Relaxed structures: Ca2PtSi

In Ca2PtSi, one Pt atom in 7 was replaced by Al, Ir or Au. All runs used one cell of 28 atoms, in which the atoms and the lattice relaxed.

Ca2PtSi (R3m), relaxed in HSE06:
{"group": "R3m", "cell": {"a": 4.176, "c": 22.903}, "sites": [["Ca", "3a", 0, 0, 0.831], ["Ca", "3a", 0, 0, 0.9987], ["Pt", "3a", 0, 0, 0.5818], ["Si", "3a", 0, 0, 0.248]]}

Ca2PtSi (R3m), relaxed in HSEsol:
{"group": "R3m", "cell": {"a": 4.153, "c": 22.694}, "sites": [["Ca", "3a", 0, 0, 0.0017], ["Ca", "3a", 0, 0, 0.1686], ["Pt", "3a", 0, 0, 0.4182], ["Si", "3a", 0, 0, 0.752]]}

Al substituting for Pt in Ca2PtSi (R3m), 1 in 7, relaxed in r2SCAN:
{"group": "R3", "cell": {"a": 11.06, "c": 22.8}, "sites": [["Al", "3a", 0, 0, 0.2968], ["Ca", "3a", 0, 0, 0.5442], ["Ca", "3a", 0, 0, 0.7131], ["Ca", "9b", 0.0488, 0.8036, 0.2098], ["Ca", "9b", 0.0502, 0.8034, 0.382], ["Ca", "9b", 0.1408, 0.4289, 0.7132], ["Ca", "9b", 0.1417, 0.4305, 0.5451], ["Pt", "9b", 0.0435, 0.8061, 0.9633], ["Pt", "9b", 0.1452, 0.4258, 0.2958], ["Si", "3a", 0, 0, 0.9626], ["Si", "9b", 0.0521, 0.816, 0.6284], ["Si", "9b", 0.1417, 0.4249, 0.9622]]}

Al substituting for Pt in Ca2PtSi (R3m), 1 in 7, relaxed in PBEsol:
{"group": "R3", "cell": {"a": 11.019, "c": 22.299}, "sites": [["Al", "3a", 0, 0, 0.0113], ["Ca", "3a", 0, 0, 0.2578], ["Ca", "3a", 0, 0, 0.4277], ["Ca", "9b", 0.0486, 0.8041, 0.9235], ["Ca", "9b", 0.0502, 0.8037, 0.0969], ["Ca", "9b", 0.1409, 0.4285, 0.4283], ["Ca", "9b", 0.1421, 0.4308, 0.2587], ["Pt", "9b", 0.0435, 0.8065, 0.6778], ["Pt", "9b", 0.145, 0.4259, 0.01], ["Si", "3a", 0, 0, 0.6771], ["Si", "9b", 0.0519, 0.8155, 0.3425], ["Si", "9b", 0.1416, 0.4248, 0.6765]]}

Al substituting for Pt in Ca2PtSi (R3m), 1 in 7, relaxed in HSE06:
{"group": "R3", "cell": {"a": 11.069, "c": 22.864}, "sites": [["Al", "3a", 0, 0, 0.7033], ["Ca", "3a", 0, 0, 0.287], ["Ca", "3a", 0, 0, 0.4558], ["Ca", "9b", 0.0443, 0.2362, 0.1215], ["Ca", "9b", 0.045, 0.2377, 0.9535], ["Ca", "9b", 0.137, 0.7169, 0.2846], ["Ca", "9b", 0.137, 0.7154, 0.4569], ["Pt", "9b", 0.0536, 0.2417, 0.3709], ["Pt", "9b", 0.1387, 0.7094, 0.7034], ["Si", "3a", 0, 0, 0.0373], ["Si", "9b", 0.0506, 0.2421, 0.7044], ["Si", "9b", 0.1506, 0.7193, 0.0382]]}

Al substituting for Pt in Ca2PtSi (R3m), 1 in 7, relaxed in HSEsol:
{"group": "R3", "cell": {"a": 11.007, "c": 22.655}, "sites": [["Al", "3a", 0, 0, 0.5604], ["Ca", "3a", 0, 0, 0.1446], ["Ca", "3a", 0, 0, 0.3126], ["Ca", "9b", 0.0445, 0.2362, 0.9784], ["Ca", "9b", 0.0453, 0.2378, 0.8109], ["Ca", "9b", 0.1367, 0.717, 0.1421], ["Ca", "9b", 0.1367, 0.7155, 0.3137], ["Pt", "9b", 0.0534, 0.2416, 0.2281], ["Pt", "9b", 0.139, 0.7095, 0.5605], ["Si", "3a", 0, 0, 0.8945], ["Si", "9b", 0.0506, 0.2423, 0.5615], ["Si", "9b", 0.1503, 0.7193, 0.8953]]}

Ir substituting for Pt in Ca2PtSi (R3m), 1 in 7, relaxed in r2SCAN:
{"group": "R3", "cell": {"a": 11.004, "c": 22.871}, "sites": [["Ca", "3a", 0, 0, 0.2867], ["Ca", "3a", 0, 0, 0.4547], ["Ca", "9b", 0.0481, 0.2388, 0.1216], ["Ca", "9b", 0.0482, 0.2387, 0.9536], ["Ca", "9b", 0.1434, 0.7141, 0.4556], ["Ca", "9b", 0.1435, 0.714, 0.2861], ["Ir", "3a", 0, 0, 0.704], ["Pt", "9b", 0.0472, 0.2387, 0.3704], ["Pt", "9b", 0.144, 0.7161, 0.704], ["Si", "3a", 0, 0, 0.0378], ["Si", "9b", 0.0463, 0.2335, 0.7044], ["Si", "9b", 0.142, 0.7137, 0.0377]]}

Ir substituting for Pt in Ca2PtSi (R3m), 1 in 7, relaxed in PBEsol:
{"group": "R3", "cell": {"a": 10.997, "c": 22.285}, "sites": [["Ca", "3a", 0, 0, 0.2867], ["Ca", "3a", 0, 0, 0.4548], ["Ca", "9b", 0.0482, 0.239, 0.1217], ["Ca", "9b", 0.0483, 0.2386, 0.9535], ["Ca", "9b", 0.1439, 0.7139, 0.2863], ["Ca", "9b", 0.144, 0.7141, 0.4554], ["Ir", "3a", 0, 0, 0.7039], ["Pt", "9b", 0.0468, 0.2384, 0.3704], ["Pt", "9b", 0.144, 0.716, 0.704], ["Si", "3a", 0, 0, 0.038], ["Si", "9b", 0.0463, 0.234, 0.7044], ["Si", "9b", 0.1415, 0.7133, 0.0378]]}

Ir substituting for Pt in Ca2PtSi (R3m), 1 in 7, relaxed in HSE06:
{"group": "R3", "cell": {"a": 11.007, "c": 22.951}, "sites": [["Ca", "3a", 0, 0, 0.26], ["Ca", "3a", 0, 0, 0.4273], ["Ca", "9b", 0.0474, 0.81, 0.0949], ["Ca", "9b", 0.0477, 0.8099, 0.9253], ["Ca", "9b", 0.1428, 0.4277, 0.2595], ["Ca", "9b", 0.143, 0.428, 0.4272], ["Ir", "3a", 0, 0, 0.0102], ["Pt", "9b", 0.05, 0.8111, 0.6768], ["Pt", "9b", 0.1414, 0.428, 0.0105], ["Si", "3a", 0, 0, 0.6766], ["Si", "9b", 0.0465, 0.8081, 0.3433], ["Si", "9b", 0.1469, 0.4342, 0.6766]]}

Ir substituting for Pt in Ca2PtSi (R3m), 1 in 7, relaxed in HSEsol:
{"group": "R3", "cell": {"a": 10.939, "c": 22.758}, "sites": [["Ca", "3a", 0, 0, 0.5458], ["Ca", "3a", 0, 0, 0.7129], ["Ca", "9b", 0.0473, 0.8101, 0.3804], ["Ca", "9b", 0.0477, 0.81, 0.2113], ["Ca", "9b", 0.1427, 0.4277, 0.5454], ["Ca", "9b", 0.1429, 0.428, 0.7128], ["Ir", "3a", 0, 0, 0.2959], ["Pt", "9b", 0.0498, 0.8109, 0.9626], ["Pt", "9b", 0.1415, 0.428, 0.2962], ["Si", "3a", 0, 0, 0.9623], ["Si", "9b", 0.0466, 0.8082, 0.629], ["Si", "9b", 0.1466, 0.4338, 0.9623]]}

Au substituting for Pt in Ca2PtSi (R3m), 1 in 7, relaxed in r2SCAN:
{"group": "R3", "cell": {"a": 11.109, "c": 22.735}, "sites": [["Au", "3a", 0, 0, 0.2964], ["Ca", "3a", 0, 0, 0.5453], ["Ca", "3a", 0, 0, 0.7125], ["Ca", "9b", 0.048, 0.807, 0.2125], ["Ca", "9b", 0.0484, 0.8069, 0.3792], ["Ca", "9b", 0.1434, 0.4291, 0.7129], ["Ca", "9b", 0.1439, 0.4296, 0.5454], ["Pt", "9b", 0.0456, 0.8083, 0.963], ["Pt", "9b", 0.1447, 0.4289, 0.296], ["Si", "3a", 0, 0, 0.9623], ["Si", "9b", 0.0494, 0.8117, 0.6287], ["Si", "9b", 0.1377, 0.4216, 0.9622]]}

Au substituting for Pt in Ca2PtSi (R3m), 1 in 7, relaxed in PBEsol:
{"group": "R3", "cell": {"a": 11.062, "c": 22.236}, "sites": [["Au", "3a", 0, 0, 0.2965], ["Ca", "3a", 0, 0, 0.5445], ["Ca", "3a", 0, 0, 0.7133], ["Ca", "9b", 0.048, 0.8067, 0.2116], ["Ca", "9b", 0.0484, 0.8066, 0.38], ["Ca", "9b", 0.1431, 0.4289, 0.7137], ["Ca", "9b", 0.1438, 0.4297, 0.5447], ["Pt", "9b", 0.0456, 0.8085, 0.9632], ["Pt", "9b", 0.1448, 0.4288, 0.2961], ["Si", "3a", 0, 0, 0.9624], ["Si", "9b", 0.0496, 0.8118, 0.6286], ["Si", "9b", 0.1382, 0.4222, 0.962]]}

Au substituting for Pt in Ca2PtSi (R3m), 1 in 7, relaxed in HSE06:
{"group": "R3", "cell": {"a": 11.14, "c": 22.792}, "sites": [["Au", "3a", 0, 0, 0.2963], ["Ca", "3a", 0, 0, 0.5458], ["Ca", "3a", 0, 0, 0.712], ["Ca", "9b", 0.0478, 0.8066, 0.213], ["Ca", "9b", 0.0483, 0.8065, 0.3787], ["Ca", "9b", 0.1435, 0.4292, 0.7123], ["Ca", "9b", 0.1439, 0.4297, 0.546], ["Pt", "9b", 0.0455, 0.8082, 0.963], ["Pt", "9b", 0.1451, 0.4287, 0.296], ["Si", "3a", 0, 0, 0.9624], ["Si", "9b", 0.05, 0.8124, 0.6288], ["Si", "9b", 0.1372, 0.4209, 0.9622]]}

Au substituting for Pt in Ca2PtSi (R3m), 1 in 7, relaxed in HSEsol:
{"group": "R3", "cell": {"a": 11.062, "c": 22.601}, "sites": [["Au", "3a", 0, 0, 0.7037], ["Ca", "3a", 0, 0, 0.2881], ["Ca", "3a", 0, 0, 0.4541], ["Ca", "9b", 0.0475, 0.237, 0.1206], ["Ca", "9b", 0.0475, 0.2375, 0.9544], ["Ca", "9b", 0.14, 0.715, 0.288], ["Ca", "9b", 0.14, 0.7146, 0.4536], ["Pt", "9b", 0.0497, 0.238, 0.3707], ["Pt", "9b", 0.1416, 0.7123, 0.7037], ["Si", "3a", 0, 0, 0.0376], ["Si", "9b", 0.0495, 0.2453, 0.7045], ["Si", "9b", 0.1457, 0.7166, 0.0379]]}
